Relaxed structures: Cu3N

In Cu3N, one N atom in 8 was replaced by C or O. All runs used one cell of 32 atoms, in which the atoms and the lattice relaxed.

Cu3N (Pm-3m), relaxed in RPBE (SIESTA):
{"group": "Pm-3m", "cell": {"a": 3.899}, "sites": [["Cu", "3d", 0, 0, 0.5], ["N", "1a", 0, 0, 0]]}

C substituting for N in Cu3N (Pm-3m), 1 in 8, relaxed in r2SCAN (VASP):
{"group": "Pm-3m", "cell": {"a": 7.593}, "sites": [["C", "1a", 0, 0, 0], ["Cu", "6e", 0, 0, 0.2489], ["Cu", "6f", 0.2498, 0.5, 0.5], ["Cu", "12h", 0, 0.2497, 0.5], ["N", "1b", 0.5, 0.5, 0.5], ["N", "3c", 0, 0.5, 0.5], ["N", "3d", 0, 0, 0.5]]}

C substituting for N in Cu3N (Pm-3m), 1 in 8, relaxed in RPBE (SIESTA):
{"group": "Pm-3m", "cell": {"a": 7.799}, "sites": [["C", "1a", 0, 0, 0], ["Cu", "6e", 0, 0, 0.2482], ["Cu", "6f", 0.2498, 0.5, 0.5], ["Cu", "12h", 0, 0.2497, 0.5], ["N", "1b", 0.5, 0.5, 0.5], ["N", "3c", 0, 0.5, 0.5], ["N", "3d", 0, 0, 0.5]]}

O substituting for N in Cu3N (Pm-3m), 1 in 8, relaxed in r2SCAN (VASP):
{"group": "Pm-3m", "cell": {"a": 7.603}, "sites": [["Cu", "6e", 0, 0, 0.2545], ["Cu", "6f", 0.2502, 0.5, 0.5], ["Cu", "12h", 0, 0.2504, 0.5], ["N", "1b", 0.5, 0.5, 0.5], ["N", "3c", 0, 0.5, 0.5], ["N", "3d", 0, 0, 0.5], ["O", "1a", 0, 0, 0]]}

O substituting for N in Cu3N (Pm-3m), 1 in 8, relaxed in PBEsol (VASP):
{"group": "Pm-3m", "cell": {"a": 7.553}, "sites": [["Cu", "6e", 0, 0, 0.2546], ["Cu", "6f", 0.2502, 0.5, 0.5], ["Cu", "12h", 0, 0.2504, 0.5], ["N", "1b", 0.5, 0.5, 0.5], ["N", "3c", 0, 0.5, 0.5], ["N", "3d", 0, 0, 0.5], ["O", "1a", 0, 0, 0]]}

O substituting for N in Cu3N (Pm-3m), 1 in 8, relaxed in RPBE (SIESTA):
{"group": "Pm-3m", "cell": {"a": 7.819}, "sites": [["Cu", "6e", 0, 0, 0.2555], ["Cu", "6f", 0.2502, 0.5, 0.5], ["Cu", "12h", 0, 0.2506, 0.5], ["N", "1b", 0.5, 0.5, 0.5], ["N", "3c", 0, 0.5, 0.5], ["N", "3d", 0, 0, 0.5], ["O", "1a", 0, 0, 0]]}
